Relaxed structures: Hf2TiSe6

One point defect at a time was put into Hf2TiSe6: Se vacancy (next to 1 Hf and 2 Ti); Ti-on-Hf antisite; Se interstitial. The perfect cell has 27 atoms. Its lattice was held, and the atoms relaxed.

A neutral Se vacancy (next to 1 Hf and 2 Ti) in Hf2TiSe6 (C2/m), 27-atom cell, relaxed in r2SCAN+D3(BJ) (VASP):
26
Lattice="-2.5892 0 8.4705 -6.924 -5.5279 -0.0516 6.924 -5.5279 0.0516" pbc="T T T"
Ti 0.196 -8.872 0.026
Ti -0.032 -5.528 0.034
Ti 0.196 -2.183 0.026
Se -5.367 -5.528 0.115
Se 1.942 -7.25 0.253
Se 1.942 -3.806 0.253
Se -0.472 -9.193 2.476
Se -0.472 -1.863 2.476
Se -0.487 -5.528 2.572
Hf -5.511 -5.528 2.732
Hf 1.361 -7.38 2.854
Hf 1.361 -3.676 2.854
Se -3.639 -7.372 3.031
Se 3.356 -5.528 2.959
Se -3.639 -3.684 3.031
Se -5.95 -5.528 5.392
Hf 2.977 -5.528 5.416
Se 1.049 -7.301 5.49
Se 1.049 -3.755 5.49
Hf -4.044 -7.342 5.678
Hf -4.044 -3.714 5.678
Se -2.156 -5.528 5.935
Se -2.185 -9.226 5.987
Se -2.185 -1.83 5.987
Se -4.412 -7.396 8.277
Se -4.412 -3.66 8.277

A neutral Se vacancy (next to 1 Hf and 2 Ti) in Hf2TiSe6 (C2/m), 27-atom cell, relaxed in rev-vdW-DF2 (VASP):
26
Lattice="-2.5719 0 8.4327 -6.8952 -5.505 -0.0567 6.8952 -5.505 0.0567" pbc="T T T"
Ti 0.2 -8.858 0.029
Ti -0.047 -5.505 0.04
Ti 0.2 -2.152 0.029
Se -5.279 -5.505 0.096
Se 1.946 -7.221 0.23
Se 1.946 -3.789 0.23
Se -0.507 -9.165 2.475
Se -0.507 -1.845 2.475
Se -0.529 -5.505 2.576
Hf -5.485 -5.505 2.728
Hf 1.346 -7.349 2.847
Hf 1.346 -3.662 2.847
Se 3.361 -5.505 2.928
Se -3.589 -7.346 2.994
Se -3.589 -3.664 2.994
Se -5.946 -5.505 5.386
Hf 2.957 -5.505 5.401
Se 1.011 -7.279 5.489
Se 1.011 -3.731 5.489
Hf -4.012 -7.315 5.646
Hf -4.012 -3.695 5.646
Se -2.134 -9.191 5.943
Se -2.106 -5.505 5.899
Se -2.134 -1.82 5.943
Se -4.407 -7.37 8.261
Se -4.407 -3.64 8.261

A neutral Ti-on-Hf antisite in Hf2TiSe6 (C2/m), 27-atom cell, relaxed in r2SCAN+D3(BJ) (VASP):
27
Lattice="-2.5892 0 8.4705 -6.924 -5.5279 -0.0516 6.924 -5.5279 0.0516" pbc="T T T"
Se -5.13 -5.528 0.146
Se 1.802 -7.375 0.198
Se 1.802 -3.681 0.198
Se -0.436 -9.208 2.53
Se -0.429 -5.528 2.529
Se -0.436 -1.848 2.53
Hf 1.451 -7.362 2.82
Hf -5.495 -5.528 2.757
Hf 1.451 -3.693 2.82
Se -3.597 -7.37 3.032
Se -3.597 -3.685 3.032
Se 3.333 -5.528 3.152
Se -5.918 -5.528 5.398
Se 1.046 -7.314 5.458
Se 1.046 -3.742 5.458
Hf -4.034 -7.387 5.665
Ti 2.889 -5.528 5.719
Hf -4.034 -3.668 5.665
Se -2.198 -9.271 5.927
Se -2.158 -5.528 5.932
Se -2.198 -1.784 5.927
Se -4.383 -7.373 8.273
Se 2.533 -5.528 8.251
Se -4.383 -3.683 8.273
Ti -2.599 -9.222 8.452
Ti -2.57 -5.528 8.465
Ti -2.599 -1.834 8.452

A neutral Ti-on-Hf antisite in Hf2TiSe6 (C2/m), 27-atom cell, relaxed in rev-vdW-DF2 (VASP):
27
Lattice="-2.5719 0 8.4327 -6.8952 -5.505 -0.0567 6.8952 -5.505 0.0567" pbc="T T T"
Se -5.077 -5.505 0.123
Se 1.822 -7.346 0.178
Se 1.822 -3.664 0.178
Se -0.467 -9.17 2.533
Se -0.461 -5.505 2.538
Se -0.467 -1.84 2.533
Hf -5.473 -5.505 2.735
Hf 1.447 -7.327 2.809
Hf 1.447 -3.683 2.809
Se -3.545 -7.34 3
Se -3.545 -3.67 3
Se 3.354 -5.505 3.122
Se -5.922 -5.505 5.388
Se 1.015 -7.283 5.454
Se 1.015 -3.727 5.454
Hf -4.013 -7.36 5.637
Hf -4.013 -3.65 5.637
Ti 2.89 -5.505 5.714
Se -2.15 -9.235 5.882
Se -2.11 -5.505 5.89
Se -2.15 -1.775 5.882
Se 2.497 -5.505 8.235
Se -4.389 -7.342 8.255
Se -4.389 -3.668 8.255
Ti -2.579 -9.181 8.415
Ti -2.561 -5.505 8.421
Ti -2.579 -1.829 8.415

A neutral Se interstitial in Hf2TiSe6 (C2/m), 27-atom cell, relaxed in r2SCAN+D3(BJ) (VASP):
28
Lattice="-2.5892 0 8.4705 -6.924 -5.5279 -0.0516 6.924 -5.5279 0.0516" pbc="T T T"
Ti -0.096 -5.594 0.021
Se -4.792 -6.757 0.054
Se -4.792 -4.43 0.054
Se 1.725 -7.249 0.279
Se 1.725 -3.938 0.279
Hf -5.393 -5.594 2.432
Se -0.473 -9.341 2.525
Se -0.473 -1.847 2.525
Se -0.591 -5.594 2.586
Hf 1.287 -7.413 2.899
Hf 1.287 -3.775 2.899
Se -3.627 -7.532 3.053
Se 3.203 -5.594 3.128
Se -3.627 -3.655 3.053
Se -5.993 -5.594 5.221
Se 0.878 -7.447 5.502
Se 0.878 -3.741 5.502
Hf -4.142 -7.398 5.592
Hf -4.142 -3.79 5.592
Hf 2.797 -5.594 5.753
Se -2.3 -9.265 5.927
Se -2.261 -5.594 5.931
Se -2.3 -1.922 5.927
Se -4.454 -7.382 8.252
Se -4.454 -3.806 8.252
Se 2.561 -5.594 8.378
Ti -2.8 -9.118 8.46
Ti -2.801 -2.069 8.46

A neutral Se interstitial in Hf2TiSe6 (C2/m), 27-atom cell, relaxed in rev-vdW-DF2 (VASP):
28
Lattice="-2.5719 0 8.4327 -6.8952 -5.505 -0.0567 6.8952 -5.505 0.0567" pbc="T T T"
Se -4.759 -6.75 0.046
Ti -0.101 -5.571 0.026
Se -4.759 -4.391 0.046
Se 1.753 -7.201 0.258
Se 1.753 -3.94 0.258
Hf -5.39 -5.571 2.425
Se -0.508 -9.297 2.536
Se -0.508 -1.844 2.536
Se -0.617 -5.571 2.588
Hf 1.289 -7.383 2.881
Hf 1.289 -3.758 2.881
Se -3.574 -7.5 3.018
Se -3.574 -3.641 3.018
Se 3.231 -5.571 3.101
Se -6 -5.571 5.217
Se 0.846 -7.417 5.492
Se 0.846 -3.724 5.492
Hf -4.116 -7.366 5.563
Hf -4.116 -3.775 5.563
Hf 2.788 -5.571 5.734
Se -2.251 -9.232 5.887
Se -2.214 -5.571 5.882
Se -2.251 -1.91 5.887
Se -4.449 -7.351 8.229
Se -4.449 -3.791 8.229
Ti -2.79 -9.081 8.421
Se 2.519 -5.571 8.364
Ti -2.79 -2.06 8.421
